Relaxed structures: SrRu2Ge2

Films of SrRu2Ge2 were cut with (001) or (010) faces. Each has the bulk's composition, and bare surfaces. Indices refer to the conventional cell of the ordered crystal (Fddd). The in-plane lattice was held at the bulk's, and all atoms relaxed.

SrRu2Ge2 (Fddd), relaxed in r2SCAN (our DFT code):
{"group": "Fddd", "origin": 2, "cell": {"a": 6.159, "b": 10.4, "c": 12.807}, "sites": [["Ge", "16f", 0.125, 0.3051, 0.125], ["Ru", "16g", 0.125, 0.125, 0.0046], ["Sr", "8b", 0.125, 0.125, 0.625]]}

SrRu2Ge2 (Fddd), relaxed in PBEsol (our DFT code):
{"group": "Fddd", "origin": 2, "cell": {"a": 6.01, "b": 10.335, "c": 12.903}, "sites": [["Ge", "16f", 0.125, 0.3067, 0.125], ["Ru", "16g", 0.125, 0.125, 0.0066], ["Sr", "8b", 0.125, 0.125, 0.625]]}

SrRu2Ge2 (Fddd), relaxed in r2SCAN+SOC (our DFT code):
{"group": "Fddd", "origin": 2, "cell": {"a": 6.159, "b": 10.398, "c": 12.808}, "sites": [["Ge", "16f", 0.125, 0.3052, 0.125], ["Ru", "16g", 0.125, 0.125, 0.0047], ["Sr", "8b", 0.125, 0.125, 0.625]]}

SrRu2Ge2 (Fddd), relaxed in LDA (SIESTA):
{"group": "Fddd", "origin": 2, "cell": {"a": 5.907, "b": 10.283, "c": 12.971}, "sites": [["Ge", "16f", 0.125, 0.3082, 0.125], ["Ru", "16g", 0.125, 0.125, 0.0078], ["Sr", "8b", 0.125, 0.125, 0.625]]}

The (001) surface of SrRu2Ge2 (Fddd), 9.7 Å film, relaxed in r2SCAN (our DFT code):
15
Lattice="6.0428 0.0491 0 -2.9465 5.276 0 0 0 22.5069" pbc="T T F"
Ru 1.548 2.663 6.74
Sr 0 0 7.968
Ge 3.209 1.811 8.111
Ge -0.112 3.514 8.111
Ru 1.548 2.663 9.621
Ru 3.021 0.025 9.689
Ge 1.401 0.967 11.253
Sr -1.473 2.638 11.253
Ge 1.695 4.358 11.253
Ru 3.021 0.025 12.818
Ru 0 0 12.885
Ge 4.482 1.071 14.396
Ge -1.385 4.254 14.396
Sr 1.548 2.663 14.539
Ru 0 0 15.767

The (001) surface of SrRu2Ge2 (Fddd), 9.7 Å film, relaxed in PBEsol (our DFT code):
15
Lattice="5.9777 0 0 -2.9569 5.1952 0 0 0 22.5069" pbc="T T F"
Ru 1.51 2.598 6.766
Sr 0 0 7.979
Ge 3.227 1.789 8.112
Ge -0.207 3.406 8.112
Ru 1.51 2.598 9.587
Ru 2.989 0 9.695
Ge 1.367 0.943 11.253
Sr -1.478 2.598 11.253
Ge 1.654 4.252 11.253
Ru 2.989 0 12.812
Ru 0 0 12.92
Ge 4.425 1.092 14.394
Ge -1.405 4.103 14.394
Sr 1.51 2.598 14.528
Ru 0 0 15.741

The (001) surface of SrRu2Ge2 (Fddd), 9.7 Å film, relaxed in r2SCAN+SOC (our DFT code):
15
Lattice="6.0423 0.0493 0 -2.946 5.2756 0 0 0 22.5069" pbc="T T F"
Ru 1.548 2.662 6.739
Sr 0 0 7.969
Ge 3.21 1.811 8.111
Ge -0.114 3.514 8.111
Ru 1.548 2.662 9.62
Ru 3.021 0.025 9.689
Ge 1.4 0.967 11.253
Sr -1.473 2.638 11.253
Ge 1.696 4.358 11.253
Ru 3.021 0.025 12.817
Ru 0 0 12.887
Ge 4.48 1.073 14.396
Ge -1.384 4.252 14.396
Sr 1.548 2.662 14.538
Ru 0 0 15.767

The (001) surface of SrRu2Ge2 (Fddd), 9.7 Å film, relaxed in LDA (SIESTA):
15
Lattice="5.9296 -0.0314 0 -2.9604 5.1378 0 0 0 22.5069" pbc="T T F"
Ru 1.485 2.553 6.795
Sr 0 0 8.022
Ge 3.25 1.769 8.111
Ge -0.281 3.338 8.111
Ru 1.485 2.553 9.561
Ru 2.965 -0.016 9.7
Ge 1.338 0.93 11.253
Sr -1.48 2.569 11.253
Ge 1.632 4.176 11.253
Ru 2.965 -0.016 12.807
Ru 0 0 12.946
Ge 4.374 1.115 14.396
Ge -1.405 3.991 14.396
Sr 1.485 2.553 14.485
Ru 0 0 15.711

The (010) surface of SrRu2Ge2 (Fddd), 7.8 Å film, relaxed in r2SCAN (our DFT code):
15
Lattice="6.1599 0 0 -3.0799 6.4038 0 0 0 19.579" pbc="T T F"
Ge 0 0 6.632
Sr 1.54 3.202 7.165
Ru 4.638 1.702 7.288
Ru -1.559 4.702 7.288
Ge 3.08 0 7.836
Ge -1.54 3.202 9.154
Sr 0 0 9.79
Ru 3.08 1.494 9.79
Ru 0 4.909 9.79
Ge 1.54 3.202 10.425
Ge 3.08 0 11.743
Ru 1.521 1.702 12.291
Ru 1.559 4.702 12.291
Sr -1.54 3.202 12.414
Ge 0 0 12.947

The (010) surface of SrRu2Ge2 (Fddd), 7.8 Å film, relaxed in PBEsol (our DFT code):
15
Lattice="6.0096 0 0 -3.0048 6.4513 0 0 0 19.579" pbc="T T F"
Ge 0 0 6.682
Sr 1.502 3.226 7.159
Ru 4.535 1.77 7.316
Ru -1.53 4.681 7.316
Ge 3.005 0 7.805
Ge -1.502 3.226 9.222
Sr 0 0 9.79
Ru 3.005 1.46 9.79
Ru 0 4.991 9.79
Ge 1.502 3.226 10.357
Ge 3.005 0 11.774
Ru 1.475 1.77 12.263
Ru 1.53 4.681 12.263
Sr -1.502 3.226 12.42
Ge 0 0 12.897

The (010) surface of SrRu2Ge2 (Fddd), 7.8 Å film, relaxed in r2SCAN+SOC (our DFT code):
15
Lattice="6.1597 0 0 -3.0799 6.404 0 0 0 19.579" pbc="T T F"
Ge 0 0 6.632
Sr 1.54 3.202 7.163
Ru 4.639 1.703 7.289
Ru -1.559 4.701 7.289
Ge 3.08 0 7.835
Ge -1.54 3.202 9.158
Sr 0 0 9.79
Ru 3.08 1.493 9.79
Ru 0 4.911 9.79
Ge 1.54 3.202 10.421
Ge 3.08 0 11.744
Ru 1.521 1.703 12.29
Ru 1.559 4.701 12.29
Sr -1.54 3.202 12.416
Ge 0 0 12.947

The (010) surface of SrRu2Ge2 (Fddd), 7.8 Å film, relaxed in LDA (SIESTA):
15
Lattice="5.9069 0 0 -2.9534 6.4849 0 0 0 19.579" pbc="T T F"
Ge 0 0 6.688
Sr 1.477 3.242 7.19
Ru 4.463 1.807 7.333
Ru -1.509 4.678 7.333
Ge 2.953 0 7.785
Ge -1.477 3.242 9.257
Sr 0 0 9.79
Ru 2.953 1.443 9.79
Ru 0 5.042 9.79
Ge 1.477 3.242 10.322
Ge 2.953 0 11.794
Ru 1.444 1.807 12.246
Ru 1.509 4.678 12.246
Sr -1.477 3.242 12.389
Ge 0 0 12.891
